Relaxed structures: Rh2Al5

Biaxial strain was applied to Rh2Al5 in the (10-10) plane. Positive strain is tensile. The atoms and the rest of the lattice relaxed, so that the only stress is the imposed one.

Rh2Al5 (P63/mmc), +0.5% biaxial strain in the (10-10) plane, relaxed in PBEsol:
{"group": "Cmcm", "cell": {"a": 7.918, "b": 13.597, "c": 7.868}, "sites": [["Al", "4a", 0, 0, 0], ["Al", "4c", 0, 0.4705, 0.75], ["Al", "8f", 0, 0.1932, 0.0582], ["Al", "8g", 0.2063, 0.2647, 0.75], ["Al", "16h", 0.2116, 0.4035, 0.0586], ["Rh", "4c", 0, 0.1292, 0.75], ["Rh", "4c", 0, 0.3339, 0.25], ["Rh", "8g", 0.1936, 0.0642, 0.25]]}

Rh2Al5 (P63/mmc), +1% biaxial strain in the (10-10) plane, relaxed in PBEsol:
{"group": "Cmcm", "cell": {"a": 7.957, "b": 13.551, "c": 7.907}, "sites": [["Al", "4a", 0, 0, 0], ["Al", "4c", 0, 0.4703, 0.75], ["Al", "8f", 0, 0.1936, 0.0579], ["Al", "8g", 0.2067, 0.2648, 0.75], ["Al", "16h", 0.2123, 0.4033, 0.0588], ["Rh", "4c", 0, 0.1295, 0.75], ["Rh", "4c", 0, 0.3344, 0.25], ["Rh", "8g", 0.1939, 0.0639, 0.25]]}

Rh2Al5 (P63/mmc), +1.5% biaxial strain in the (10-10) plane, relaxed in PBEsol:
{"group": "Cmcm", "cell": {"a": 7.996, "b": 13.506, "c": 7.947}, "sites": [["Al", "4a", 0, 0, 0], ["Al", "4c", 0, 0.4701, 0.75], ["Al", "8f", 0, 0.194, 0.0577], ["Al", "8g", 0.207, 0.2648, 0.75], ["Al", "16h", 0.2129, 0.4032, 0.0591], ["Rh", "4c", 0, 0.1298, 0.75], ["Rh", "4c", 0, 0.3349, 0.25], ["Rh", "8g", 0.1942, 0.0637, 0.25]]}

Rh2Al5 (P63/mmc), +1.5% biaxial strain in the (10-10) plane, other dimensions held, relaxed in PBEsol:
{"group": "Cmcm", "cell": {"a": 7.996, "b": 13.646, "c": 7.947}, "sites": [["Al", "4a", 0, 0, 0], ["Al", "4c", 0, 0.4708, 0.75], ["Al", "8f", 0, 0.1932, 0.0587], ["Al", "8g", 0.207, 0.2646, 0.75], ["Al", "16h", 0.2126, 0.4036, 0.0595], ["Rh", "4c", 0, 0.1297, 0.75], ["Rh", "4c", 0, 0.3343, 0.25], ["Rh", "8g", 0.1944, 0.0642, 0.25]]}
